Relaxed structures: InNbO4

In InNbO4, one Nb atom in 4 was replaced by As, Sr or La. All runs used one cell of 24 atoms, in which the atoms and the lattice relaxed.

InNbO4 (P2/c), relaxed in vdW-DF3-opt2 (Quantum ESPRESSO):
{"group": "P2/c", "cell": {"a": 4.864, "b": 5.819, "c": 5.166, "beta": 91.01}, "sites": [["In", "2e", 0, 0.1816, 0.75], ["Nb", "2f", 0.5, 0.3225, 0.25], ["O", "4g", 0.2408, 0.1182, 0.0984], ["O", "4g", 0.2846, 0.3984, 0.5618]]}

As substituting for Nb in InNbO4 (P2/c), 1 in 4, relaxed in r2SCAN (our DFT code):
24
Lattice="-4.6932 0 -5.0744 4.9506 0 -5.1263 4.8219 -5.7267 -0.026" pbc="T T T"
Nb 2.618 -3.878 -8.983
In 0.225 -1.079 -8.926
O 3.89 -5.021 -8.232
O 3.661 -2.31 -7.946
O 1.521 -3.417 -7.413
O 1.344 -0.638 -7.166
In 4.922 -4.707 -6.409
Nb 2.572 -1.823 -6.388
O -1.122 -0.747 -5.62
O 3.8 -0.638 -5.611
O -1.267 -3.379 -5.487
O 3.623 -3.417 -5.364
O 6.375 -2.23 -4.898
O 1.483 -2.31 -4.831
O 6.064 -5.079 -4.645
O 1.254 -5.021 -4.545
Nb 2.526 -3.878 -3.794
In 0.097 -1.092 -3.825
O 3.773 -5.079 -3.057
O 3.462 -2.23 -2.805
O 1.46 -3.379 -2.164
O 1.315 -0.747 -2.031
In 4.915 -4.707 -1.294
As 2.443 -1.915 -1.288

As substituting for Nb in InNbO4 (P2/c), 1 in 4, relaxed in PBEsol (our DFT code):
24
Lattice="-4.6873 0 -5.0686 4.9457 0 -5.1216 4.8165 -5.7302 -0.0265" pbc="T T T"
Nb 2.612 -3.876 -8.966
In 0.226 -1.074 -8.916
O 3.887 -5.023 -8.225
O 3.653 -2.317 -7.94
O 1.521 -3.416 -7.398
O 1.344 -0.639 -7.154
In 4.923 -4.709 -6.402
Nb 2.57 -1.832 -6.382
O -1.119 -0.738 -5.609
O 3.795 -0.639 -5.61
O -1.266 -3.379 -5.473
O 3.618 -3.416 -5.367
O 6.362 -2.242 -4.883
O 1.486 -2.317 -4.824
O 6.057 -5.082 -4.636
O 1.253 -5.023 -4.54
Nb 2.527 -3.876 -3.798
In 0.097 -1.097 -3.821
O 3.77 -5.082 -3.06
O 3.464 -2.242 -2.813
O 1.46 -3.379 -2.169
O 1.313 -0.738 -2.034
In 4.904 -4.709 -1.293
As 2.441 -1.92 -1.287

As substituting for Nb in InNbO4 (P2/c), 1 in 4, relaxed in vdW-DF3-opt2 (Quantum ESPRESSO):
24
Lattice="-4.7059 0 -5.0982 4.9646 0 -5.151 4.8353 -5.7574 -0.0264" pbc="T T T"
Nb 2.619 -3.901 -9.011
In 0.226 -1.076 -8.968
O 3.899 -5.053 -8.264
O 3.669 -2.327 -7.984
O 1.524 -3.433 -7.437
O 1.351 -0.639 -7.199
In 4.946 -4.726 -6.439
Nb 2.579 -1.835 -6.419
O -1.117 -0.723 -5.629
O 3.808 -0.639 -5.638
O -1.263 -3.401 -5.493
O 3.634 -3.433 -5.401
O 1.49 -2.327 -4.854
O 6.373 -2.261 -4.901
O 6.084 -5.11 -4.666
O 1.259 -5.053 -4.574
Nb 2.54 -3.901 -3.827
In 0.097 -1.109 -3.843
O 3.781 -5.11 -3.074
O 3.492 -2.261 -2.838
O 1.457 -3.401 -2.194
O 1.311 -0.723 -2.058
In 4.918 -4.726 -1.301
As 2.45 -1.924 -1.294

As substituting for Nb in InNbO4 (P2/c), 1 in 4, relaxed in r2SCAN+D3(BJ)-ATM (our DFT code):
24
Lattice="-4.6866 0 -5.0654 4.944 0 -5.1174 4.8153 -5.7115 -0.026" pbc="T T T"
Nb 2.615 -3.871 -8.968
In 0.225 -1.081 -8.91
O 3.884 -5.012 -8.217
O 3.659 -2.308 -7.93
O 1.515 -3.404 -7.403
O 1.343 -0.631 -7.155
In 4.914 -4.692 -6.398
Nb 2.569 -1.816 -6.377
O -1.121 -0.74 -5.609
O 3.794 -0.631 -5.599
O -1.264 -3.368 -5.477
O 3.622 -3.404 -5.351
O 6.366 -2.224 -4.89
O 1.478 -2.308 -4.825
O 6.055 -5.07 -4.639
O 1.253 -5.012 -4.538
Nb 2.522 -3.871 -3.787
In 0.097 -1.092 -3.819
O 3.768 -5.07 -3.05
O 3.458 -2.224 -2.799
O 1.457 -3.368 -2.16
O 1.314 -0.74 -2.028
In 4.909 -4.692 -1.291
As 2.44 -1.908 -1.286

Sr substituting for Nb in InNbO4 (P2/c), 1 in 4, spin-polarized, relaxed in r2SCAN (our DFT code):
24
Lattice="-5.0051 0 -5.3523 5.1408 0 -5.286 5.073 -5.8779 0.0332" pbc="T T T"
In 0.119 -1.014 -9.308
Nb 2.882 -3.986 -9.235
O 3.926 -5.362 -8.386
O 3.651 -2.296 -8.306
O 1.327 -0.772 -7.467
O 1.737 -3.624 -7.386
In 5.166 -4.876 -6.589
Nb 2.621 -1.859 -6.632
O 3.505 -3.624 -5.879
O 3.916 -0.772 -5.797
O -0.873 -0.483 -5.616
O -1.14 -3.675 -5.411
O 1.592 -2.296 -4.959
O 1.317 -5.362 -4.879
O 6.468 -4.795 -4.839
O 6.527 -2.523 -4.539
Nb 2.361 -3.986 -4.029
In 0.051 -1.103 -3.989
O 3.721 -2.523 -3.374
O 3.78 -4.795 -3.073
O 1.242 -3.675 -2.568
O 0.974 -0.483 -2.363
In 5.082 -4.876 -1.324
Sr 2.553 -1.778 -1.313

Sr substituting for Nb in InNbO4 (P2/c), 1 in 4, spin-polarized, relaxed in PBEsol (our DFT code):
24
Lattice="-4.928 0 -5.3488 4.9838 0 -5.2097 4.9559 -5.9277 0.0695" pbc="T T T"
Nb 2.616 -4.05 -9.169
In 0.049 -0.998 -9.239
O 3.79 -5.317 -8.286
O 3.538 -2.329 -8.206
O 1.559 -3.586 -7.404
O 1.179 -0.78 -7.338
Nb 2.513 -1.883 -6.564
In 5.034 -4.87 -6.507
O 3.847 -0.78 -5.791
O 3.467 -3.586 -5.725
O -0.996 -0.406 -5.558
O -1.237 -3.67 -5.433
O 1.488 -2.329 -4.922
O 1.236 -5.317 -4.842
O 6.31 -5.122 -4.718
O 6.333 -2.521 -4.462
Nb 2.41 -4.05 -3.959
In 0.021 -1.1 -3.959
O 3.621 -2.521 -3.318
O 3.644 -5.122 -3.062
O 1.279 -3.67 -2.486
O 1.037 -0.406 -2.361
In 4.92 -4.87 -1.272
Sr 2.485 -1.849 -1.285

Sr substituting for Nb in InNbO4 (P2/c), 1 in 4, spin-polarized, relaxed in r2SCAN+D3(BJ)-ATM (our DFT code):
24
Lattice="-5.0078 0 -5.3467 5.1331 0 -5.2706 5.0704 -5.8469 0.038" pbc="T T T"
In 0.11 -1.022 -9.29
Nb 2.872 -3.966 -9.211
O 3.912 -5.343 -8.363
O 3.642 -2.281 -8.285
O 1.318 -0.759 -7.455
O 1.73 -3.601 -7.37
In 5.156 -4.845 -6.574
Nb 2.614 -1.839 -6.617
O 3.497 -3.601 -5.864
O 3.91 -0.759 -5.779
O -0.883 -0.474 -5.602
O -1.139 -3.648 -5.397
O 1.315 -5.343 -4.87
O 1.585 -2.281 -4.949
O 6.46 -4.779 -4.826
O 6.512 -2.526 -4.535
Nb 2.355 -3.966 -4.022
In 0.047 -1.093 -3.981
O 3.723 -2.526 -3.352
O 3.775 -4.779 -3.061
O 1.233 -3.648 -2.566
O 0.977 -0.474 -2.361
In 5.078 -4.845 -1.313
Sr 2.551 -1.766 -1.308

La substituting for Nb in InNbO4 (P2/c), 1 in 4, spin-polarized, relaxed in r2SCAN (our DFT code):
24
Lattice="-4.9819 0 -5.3299 5.024 0 -5.1727 5.0029 -5.8557 0.0786" pbc="T T T"
In 0.037 -1.002 -9.19
Nb 2.578 -4.047 -9.047
O 3.799 -5.28 -8.2
O 3.555 -2.332 -8.143
O 1.485 -3.53 -7.443
O 1.228 -0.73 -7.323
In 5.124 -4.759 -6.453
Nb 2.528 -1.853 -6.525
O 3.827 -0.73 -5.726
O 3.57 -3.53 -5.606
O -0.971 -0.426 -5.549
O -1.298 -3.581 -5.379
O 1.501 -2.332 -4.907
O 1.257 -5.28 -4.849
O 6.357 -5.094 -4.669
O 6.329 -2.48 -4.613
Nb 2.478 -4.047 -4.003
In 0.016 -1.169 -3.938
O 3.681 -5.094 -3.051
O 3.708 -2.48 -3.107
O 1.329 -3.581 -2.498
O 1.002 -0.426 -2.328
In 4.913 -4.759 -1.267
La 2.507 -1.727 -1.274

La substituting for Nb in InNbO4 (P2/c), 1 in 4, spin-polarized, relaxed in PBEsol (our DFT code):
24
Lattice="-4.9666 0 -5.3179 5.0069 0 -5.1593 4.9867 -5.851 0.0793" pbc="T T T"
In 0.035 -1.012 -9.168
Nb 2.567 -4.032 -9.041
O 3.787 -5.266 -8.192
O 3.548 -2.336 -8.123
O 1.487 -3.519 -7.418
O 1.218 -0.736 -7.307
Nb 2.519 -1.857 -6.509
In 5.095 -4.767 -6.445
O 3.819 -0.736 -5.711
O 3.55 -3.519 -5.599
O -0.989 -0.428 -5.543
O -1.297 -3.574 -5.383
O 1.489 -2.336 -4.894
O 1.25 -5.266 -4.825
O 6.334 -5.097 -4.668
O 6.337 -2.478 -4.576
Nb 2.471 -4.032 -3.976
In 0.015 -1.139 -3.929
O 3.667 -2.478 -3.124
O 3.669 -5.097 -3.032
O 1.327 -3.574 -2.475
O 1.019 -0.428 -2.315
In 4.909 -4.767 -1.255
La 2.498 -1.739 -1.27

La substituting for Nb in InNbO4 (P2/c), 1 in 4, spin-polarized, relaxed in r2SCAN+D3(BJ)-ATM (our DFT code):
24
Lattice="-4.9822 0 -5.3178 5.017 0 -5.1542 4.9996 -5.8235 0.0818" pbc="T T T"
In 0.031 -1.003 -9.163
Nb 2.564 -4.033 -9.013
O 3.789 -5.258 -8.165
O 3.547 -2.326 -8.112
O 1.473 -3.505 -7.426
O 1.218 -0.718 -7.302
Nb 2.522 -1.835 -6.504
In 5.121 -4.722 -6.431
O 3.825 -0.718 -5.706
O 3.57 -3.505 -5.583
O -0.984 -0.409 -5.52
O -1.297 -3.547 -5.355
O 1.496 -2.326 -4.896
O 1.254 -5.258 -4.843
O 6.357 -5.084 -4.661
O 6.316 -2.473 -4.609
Nb 2.48 -4.033 -3.996
In 0.013 -1.179 -3.927
O 3.709 -2.473 -3.082
O 3.668 -5.084 -3.03
O 1.323 -3.547 -2.499
O 1.01 -0.409 -2.334
In 4.904 -4.722 -1.26
La 2.504 -1.709 -1.268
